TiCuNi4 (R3m)

TiCuNi4 was built from TiCu5 (F-43m) by replacing 80% of the Cu by Ni in an ordered pattern.

How was it computed?
We optimised the atoms and lattice with plane-wave r2SCAN in our DFT code, keeping the symmetry. For comparison we relaxed it with PBEsol (our DFT code) and the machine-learned potential SevenNet-l3i5.

Computing times, on virtual CPUs of a shared AMD EPYC server
Method | k-points | One run
r2SCAN (our DFT code) | 10×10×10 | 78 s on 1 CPU
PBEsol (our DFT code) | 10×10×10 | 54 s on 1 CPU
OFR2 (VASP) | 10×10×10 | not given
SevenNet-l3i5 | n/a | under 1 s on 1 CPU
One run is the wall time to compute the 6-atom cell from scratch, at fixed geometry with those k-points, plus any analysis of its bands, orbitals and charges, which differs between methods.

The properties listed below are for a state with no moment on Ni. The density of states is a broadened average over interpolated bands, and can be 20% or more from the value at the Fermi level itself.

Where are the atoms?
The crystal is trigonal (R3m). Its primitive cell in extended XYZ format, in Å:
6
Lattice="-2.2983 3.2599 2.312 0 0 4.6239 2.312 3.2696 2.312" pbc="T T T"
Ti 2.285 3.288 6.936
Ni 0.02 4.89 6.936
Ni 0.009 2.448 5.776
Ni 1.161 4.078 4.624
Ni 0.009 2.448 3.472
Cu -1.135 4.072 4.624

What does the calculation predict?
Formation energy (eV/atom): r2SCAN gives −0.158, PBEsol gives −0.197, SevenNet-l3i5 gives −0.225
Volume per atom (Å³): r2SCAN gives 11.60, PBEsol gives 11.50, SevenNet-l3i5 gives 12.00
Bulk modulus (GPa): r2SCAN gives 202, PBEsol gives 205, SevenNet-l3i5 gives 220
Density of states within 0.4 eV of E_F (states/eV per atom): r2SCAN gives 1.03, PBEsol gives 1.12
Shear modulus (GPa): r2SCAN gives 94, PBEsol gives 96, SevenNet-l3i5 gives 75
Debye temperature from elasticity (K): r2SCAN gives 496, PBEsol gives 499, SevenNet-l3i5 gives 449

It has no band gap in r2SCAN, and the states at the Fermi level are mainly Ni d. The force field EAM disagrees on the bulk modulus, giving 132 GPa.

What is known of its stability?
At 0 K, PBEsol finds no imaginary vibration at the zone centre. Its r2SCAN energy of mixing from TiCu5 and TiNi5 in the F-43m structure is +5 meV/atom.